Crystal record: AuPd2SnBi (P3m1)

This crystal was derived from AuIn2SnBi (P3m1; itself made from Au3In2 by substitution) by replacing In by Pd.

VASP relaxed the cell in r2SCAN, with PBE PAW potentials (Pd, Sn_d, Au, Bi_d), a 450 eV cutoff, Gaussian smearing of 0.1 eV. A copy was also relaxed with PBEsol (VASP).

Computing times, on virtual CPUs of a shared Intel Xeon server
Method | k-points | One run
r2SCAN (VASP) | 10×10×5 | 3.6 min on 1 CPU
PBEsol (VASP) | 10×10×5 | 1.7 min on 1 CPU
r2SCAN+rVV10 (VASP) | 10×10×5 | 3 min on 2 CPUs
SCAN+rVV10 (VASP) | 10×10×5 | 5.6 min on 1 CPU
HSE06 (VASP) | 8×8×4 | 7.1 min on 16 CPUs
HSE12s (VASP) | 8×8×4 | 8.3 min on 16 CPUs
One run is the wall time to compute the 5-atom cell from scratch, at fixed geometry with those k-points, plus any analysis of its bands, orbitals and charges, which differs between methods. HSE06 (VASP) takes its exact exchange from every second k-point along each axis. HSE12s (VASP) takes its exact exchange from every second k-point along each axis.

The cell's proportions changed by 23% as it relaxed. A machine-learned potential finds that this structure, once disturbed, distorts and gains at least 138 meV per atom. Optical values are for the mean permittivity over polarisations, from direct transitions, broadened by 0.1 eV or more, and lack excitons, local fields and phonons. They have a k-mesh of their own (18×18×8), which can leave them a few per cent off. Free electrons have Gaussian fillings of 0.2 eV here, and an assumed damping of 0.1 eV. In tests on known metals, the reflectance of orange or red light was typically 5 points off, but up to 30 in coloured ones such as copper and gold. In tests on known crystals, the index and extinction at 193 nm were typically 0.1 off, and at times 0.6.

The crystal is trigonal (P3m1). Its primitive cell in JSON:
{"lattice_angstrom": [[2.0119, -3.4847, 0.0], [2.0119, 3.4847, 0.0], [0.0, 0.0, 8.2399]], "species": ["Pd", "Pd", "Sn", "Au", "Bi"], "fractional": [[0.0, 0.0, 0.4171], [0.6667, 0.3333, 0.5977], [0.6667, 0.3333, 0.266], [0.0, 0.0, 0.764], [0.3333, 0.6667, 0.9552]]}

Formation energy (eV/atom): r2SCAN gives −0.012, PBEsol gives −0.012
Volume per atom (Å³): r2SCAN gives 23.11, PBEsol gives 22.36
Reflectance at 589 nm (%): r2SCAN gives 68.9, PBEsol gives 69.3
Refractive index at 589 nm: r2SCAN gives 2.39, PBEsol gives 2.47
Extinction coefficient at 193 nm: r2SCAN gives 1.56, PBEsol gives 1.63

It has no band gap in r2SCAN. It has none in HSE06 or HSE12s either.

At 0 K, PBEsol finds almost no stiffness against one strain.